Relaxed structures: SnGe3

In SnGe3, every Sn atom was replaced by Si or Pb. Each began in the structure of SnGe3, and the atoms and the lattice relaxed within its symmetry.

PbGe3 (P-4m2), held on the lattice of SnGe3, relaxed in PBE:
{"group": "P-4m2", "cell": {"a": 4.233, "c": 6.012}, "sites": [["Ge", "1a", 0, 0, 0], ["Ge", "2g", 0, 0.5, 0.7759], ["Pb", "1c", 0.5, 0.5, 0.5]]}
